Crystal record: Sr3TiCr2O9 (P-3m1)

The starting structure is that of Ba3TiFe2O9 (P-3m1), with Fe replaced by Cr, and Ba replaced by Sr.

Method
VASP relaxed the atoms and the lattice in PBE+U, with PBE PAW potentials (O, Ti_pv, Cr_pv, Sr_sv), a 520 eV cutoff, Gaussian smearing of 0.05 eV, U = 3.7 eV on Cr d and 5×5×2 k-points along the computed cell's own vectors. r2SCAN was run once at that geometry, with no U, from the same starting spins. Its potential for Cr has the 3p shell in the core. The spins are collinear and spin–orbit coupling is left out, so no moment has an orbital part. An atom's moment is the part within a sphere round it, so the atoms' moments needn't add up to the cell's. In a test, such moments on V to Ni lay typically 0.2 to 0.4 μB from measured ordered moments. In a test, a search of spin orders like the one below ended with antiparallel spins for three in four known antiferromagnets, and with parallel ones for seven in eight ferromagnets.

Computing times, on virtual CPUs of a shared Intel Xeon server
Method | k-points | Work | Runs | Total CPU time
PBE+U (VASP) | 5×5×2 | 1 cell of 30 atoms, relaxed | 16 | 15 h
r2SCAN (VASP) | 5×5×2 | 1 cell of 30 atoms, fixed geometry | 1 | 7.6 h
A total includes any relaxation, mostly from another method's geometry, and further runs for band edges, spin states, other properties or references, whose cells and meshes can differ.

The PBE+U formation energy is against the pure elements, each relaxed by the same method but with no U on Cr. It includes the fitted corrections of Wang et al. (2021) that the Materials Project uses: −0.687 eV for each O and −1.999 eV for each Cr. In a test on known compounds, such values lay typically 0.05 eV per atom from measured enthalpies, and over 0.18 in one case of ten. It doesn't show whether the crystal is stable against other compounds.

Structure
The crystal is trigonal (P-3m1). Its 30-atom cell in extended XYZ format, in Å:
30
Lattice="5.5871 0 0 -2.7936 4.8386 0 0 0 13.7285" pbc="T T T"
O 1.408 4.038 5.69
O -1.408 4.038 5.69
O 0 1.6 5.69
O 1.386 0.8 8.039
O 4.201 0.8 8.039
O 2.794 3.238 8.039
O 1.429 0.825 12.598
O 4.158 0.825 12.598
O 2.794 3.189 12.598
O 1.365 4.014 1.13
O -1.365 4.014 1.13
O 0 1.65 1.13
O -1.292 2.48 3.325
O 1.292 2.48 3.325
O 0 4.717 3.325
O 4.085 2.359 10.404
O 1.502 2.359 10.404
O 2.794 0.121 10.404
Ti 2.794 1.613 8.938
Ti 0 3.226 4.791
Cr 0 3.226 2.112
Cr 2.794 1.613 11.617
Cr 0 0 6.864
Cr 0 0 0
Sr 2.794 1.613 5.478
Sr 0 3.226 8.25
Sr 0 3.226 12.414
Sr 2.794 1.613 1.315
Sr 0 0 3.389
Sr 0 0 10.339

Spin moments in μB, in the same order of atoms:
PBE+U: 0.00 0.00 0.00 0.00 0.00 0.00 0.04 0.04 0.04 0.04 0.04 0.04 0.02 0.02 0.02 0.02 0.02 0.02 0.03 0.03 −1.14 −1.14 2.84 2.81 0.00 0.00 0.00 0.00 0.00 0.00
r2SCAN: 0.00 0.00 0.00 0.00 0.00 0.00 0.08 0.08 0.08 0.08 0.08 0.08 0.02 0.02 0.02 0.02 0.02 0.02 0.03 0.03 −1.30 −1.30 2.66 2.58 0.00 0.00 0.00 0.00 0.00 0.00

Results
Property | Method and value
Net spin moment of the 30-atom cell | PBE+U gives 4.00 μB, r2SCAN gives 3.45 μB
Formation energy | PBE+U gives −2.889 eV/atom
Volume | PBE+U gives 12.37 Å³ per atom

In PBE+U the state given has antiparallel spins that don't cancel, and a gap at the computed k-points. Its spins started with sizes of 4 μB on Cr. The crystal was first relaxed from a start with parallel spins, and two other patterns of signs were then tried at that geometry. The lower lay 1 meV per atom of Cr below the first state, so it was relaxed in its turn and is the one given. The first had parallel spins, with a net moment of 8.00 μB for this cell. So small a difference leaves the true order open. The relaxation kept the symmetry of the atoms and their starting spins. Any distortions of under 0.02 Å were then averaged out. r2SCAN reached another spin state than PBE+U did.